Sr2Ca2As2O (I4/mmm)

Sr2Ca2As2O was derived from Sr4Bi2O (I4/mmm) by replacing Bi by As, then making a 1 + 1 superlattice of Sr and Ca (110) planes (on the ordered crystal's own axes).

Method
We optimised the atoms and lattice with plane-wave r2SCAN in VASP, keeping the symmetry. We then ran the hybrid HSE06@PBE (GPAW) on the result. For comparison we relaxed it with PBEsol (VASP).

Computing times, on virtual CPUs of a shared Intel Xeon server
Method | k-points | One run
r2SCAN (VASP) | 6×6×6 | not given
PBEsol (VASP) | 6×6×6 | not given
mBJ (VASP) | 6×6×6 | not given
HSE06@PBE (GPAW) | 3×3×3 | 3.8 min on 4 CPUs
One run is the wall time to compute the 7-atom cell from scratch, at fixed geometry with those k-points, plus any analysis of its bands, orbitals and charges, which differs between methods.

A machine-learned potential finds that this structure, once disturbed, distorts and gains at least 22 meV per atom.

Structure
The crystal is tetragonal (I4/mmm). Its primitive cell in JSON:
{"lattice_angstrom": [[3.3979, 0.0, 3.3979], [3.3979, 0.0, -3.3979], [3.3979, 7.8173, 0.0]], "species": ["O", "Ca", "Ca", "Sr", "Sr", "As", "As"], "fractional": [[0.0, 0.0, 0.0], [0.1748, 0.1748, 0.6504], [0.8252, 0.8252, 0.3496], [0.0, 0.5, 0.0], [0.5, 0.0, 0.0], [0.3598, 0.3598, 0.2805], [0.6402, 0.6402, 0.7195]]}

Stability
At 0 K, the machine-learned potential MACE-MPA-0+D3(BJ) finds it unstable, with imaginary vibration at the zone centre (down to 58i cm⁻¹).

Properties
Property | Method and value
Band gap (eV) | r2SCAN gives 1.62, HSE06@PBE gives 2.13, PBEsol gives 1.14
Formation energy (eV/atom) | r2SCAN gives −1.791, PBEsol gives −1.587
Volume per atom (Å³) | r2SCAN gives 25.79, PBEsol gives 25.16
Harmonic-mean electron mass (m_e) | r2SCAN gives 0.332, PBEsol gives 0.293

In r2SCAN the gap is indirect; the valence edge is mainly As p; the conduction edge is mainly Ca d.